Crystal record: Sr5Ga (P4/mmm)

Sr5Ga was built from Ca5Ga (P4/mmm) by replacing Ca by Sr.

Structure relaxed by r2SCAN in our DFT code. Relaxed separately: PBEsol (our DFT code).

Computing times, on virtual CPUs of a shared Intel Xeon server
Method | k-points | One run
r2SCAN (our DFT code) | 9×9×2 | 69 s on 1 CPU
PBEsol (our DFT code) | 9×9×2 | 47 s on 1 CPU
r2SCAN+D3(BJ) (GPAW) | 9×9×2 | not given
HSE06 (our DFT code) | 7×7×2 | 59 s on 4 CPUs
HISS (our DFT code) | 7×7×2 | 62 s on 4 CPUs
One run is the wall time to compute the 6-atom cell from scratch, at fixed geometry with those k-points, plus any analysis of its bands, orbitals and charges, which differs between methods.

The plasma energy is the unscreened one, from the bands' slopes on the Fermi surface, which was sampled on a fine grid of its own, and not on the k-mesh. It is not the plasmon's energy, which is shifted by transitions between bands. Among metals that have been measured, Drude fits to optical data mostly come within 10% of such values for simple and noble metals. They are up to about 40% lower for transition metals and their compounds, and lower still for strongly correlated ones. The mean over directions is a root mean square. The resistivity is only the part that phonons cause in a perfect, ordered crystal, by the Boltzmann equation with harmonic phonons and no thermal expansion. In tests, half of 74 compounds measured 1.1 to 2 times r2SCAN's value, or 1.2 to 2.1 times PBEsol's, in part from their defects. A quarter measured more, carbides often several times as much, and a few about a third less than was computed. The mean over directions is the inverse of the mean conductivity, and is near a polycrystal's value.

Property | r2SCAN | PBEsol
Formation energy (eV/atom) | −0.130 | −0.116
Volume per atom (Å³) | 46.39 | 43.33
Resistivity from phonons at 300 K (mean over directions), in μΩ cm | 36.6 | n/a
Drude plasma energy (mean over directions), in eV | 2.45 | 2.05

It has no band gap in r2SCAN. It has none in HSE06 or HISS either.

At 0 K, r2SCAN finds no imaginary vibration in a supercell of 108 atoms.

data_Sr5Ga
_symmetry_space_group_name_H-M 'P4/mmm'
_symmetry_Int_Tables_number 123
_cell_length_a 4.078
_cell_length_b 4.078
_cell_length_c 16.742
_cell_angle_alpha 90
_cell_angle_beta 90
_cell_angle_gamma 90
loop_
_atom_site_label
_atom_site_fract_x
_atom_site_fract_y
_atom_site_fract_z
Sr1 0 0 0
Sr2 0 0 0.3925
Sr3 0.5 0.5 0.1941
Ga1 0.5 0.5 0.5